Computed properties of CdSn2Br6 (C2/m)

This crystal was modelled from CdSn2I6 (C2/m) by replacing I by Br.

Method
rVV10: plane-wave DFT (our DFT code), gave the structure
HSE06: hybrid DFT (our DFT code), at the rVV10 geometry
r2SCAN+rVV10: meta-GGA DFT (our DFT code), relaxed for itself

Computing times, on virtual CPUs of a shared AMD EPYC server
Method | k-points | One run
rVV10 (our DFT code) | 6×6×3 | 48 s on 1 CPU
r2SCAN+rVV10 (our DFT code) | 6×6×3 | 39 s on 1 CPU
SCAN+rVV10 (VASP) | 6×6×3 | not given
DSH (VASP) | 3×3×1 | not given
HSE06 (our DFT code) | 4×4×2 | 62 s on 2 CPUs
One run is the wall time to compute the 9-atom cell from scratch, at fixed geometry with those k-points, plus any analysis of its bands, orbitals and charges, which differs between methods. One run of DSH (VASP) leaves out the run for its permittivity. Semilocal runs correct the energies, forces and stresses of HSE06 (our DFT code) for a coarse k-mesh, and a single run's time leaves them out.

An atom moved by 1.0 Å as the cell relaxed, so its bonds may not be those that it was built with. The cell's proportions changed by 31% as it relaxed. The formation energy's elemental references include the Br2 molecule. The HSE06 k-mesh is coarse, which can put its gap about 0.05 eV off. The geometry comes from the rVV10 functional, which tends to make lattice constants too large, by up to about 3%.

Structure
The crystal is monoclinic (C2/m). Its primitive cell in fractional coordinates:
a, b, c = 4.212, 7.678, 8.926 Å; α, β, γ = 88.11°, 90°, 105.92°
Cd 0 0 0
Sn 0.6216 0.2433 0.3776
Sn 0.3784 0.7567 0.6224
Br 0.0354 0.0709 0.6922
Br 0.9646 0.9291 0.3078
Br 0.7471 0.4942 0.6803
Br 0.2529 0.5058 0.3197
Br 0.6274 0.2548 0.0491
Br 0.3726 0.7452 0.9509

Stability
At 0 K, rVV10 finds no imaginary vibration at the zone centre.

Properties
Property | rVV10 | HSE06 | r2SCAN+rVV10
Band gap (eV) | 2.24 | 3.12 | 2.71
Formation energy (eV/atom) | −1.089 | n/a | −1.102
Volume per atom (Å³) | 30.82 | n/a | 30.07
Bulk modulus (GPa) | 22 | n/a | 20
Harmonic-mean electron mass (m_e) | 0.544 | 0.540 | 0.554
Harmonic-mean hole mass (m_e) | 0.73 | 0.73 | 0.81

In rVV10 the gap is direct; the valence edge is mainly Br p and Sn s; the conduction edge is mainly Sn p. The hybrid DSH in the program VASP disagrees on the band gap, giving 3.91 eV.